Relaxed structures: GaAlAsSb

In GaAlAsSb, every Ga atom was replaced by B or In. Each began in the structure of GaAlAsSb, and the atoms and the lattice relaxed within its symmetry.

BAlAsSb (R3m), relaxed in PBE (VASP):
{"group": "R3m", "cell": {"a": 3.883, "c": 19.462}, "sites": [["Al", "3a", 0, 0, 0.9953], ["As", "3a", 0, 0, 0.6143], ["B", "3a", 0, 0, 0.5062], ["Sb", "3a", 0, 0, 0.1342]]}

InAlAsSb (R3m), held on the lattice of GaAlAsSb, relaxed in PBE (VASP):
{"group": "R3m", "cell": {"a": 4.224, "c": 20.756}, "sites": [["Al", "3a", 0, 0, 0.0065], ["As", "3a", 0, 0, 0.3686], ["In", "3a", 0, 0, 0.4932], ["Sb", "3a", 0, 0, 0.8818]]}
